Relaxed structures: In2GeSiO7

In In2GeSiO7, a fraction x of the Ge atoms was replaced by Hf. Every composition used one cell of 22 atoms with 2 of these sites, and the atoms and the lattice relaxed.

In4HfGeSi2O14 (Cm), relaxed in PBEsol (VASP):
{"group": "Cm", "cell": {"a": 10.817, "b": 8.846, "c": 6.583, "beta": 115.04}, "sites": [["Ge", "2a", 0.2944, 0, 0.5333], ["Hf", "2a", 0.2999, 0.5, 0.0576], ["In", "4b", 0.0101, 0.2002, 0.5113], ["In", "4b", 0.4931, 0.188, 0.9978], ["O", "2a", 0.1092, 0.5, 0.0017], ["O", "2a", 0.1236, 0, 0.5047], ["O", "2a", 0.2638, 0, 0.2481], ["O", "2a", 0.2771, 0.5, 0.7508], ["O", "2a", 0.3351, 0, 0.9181], ["O", "2a", 0.348, 0.5, 0.4207], ["O", "4b", 0.1057, 0.1544, 0.8767], ["O", "4b", 0.1193, 0.3469, 0.383], ["O", "4b", 0.3918, 0.1682, 0.6322], ["O", "4b", 0.3979, 0.3091, 0.1524], ["Si", "2a", 0.2008, 0, 0.9782], ["Si", "2a", 0.2125, 0.5, 0.4801]]}
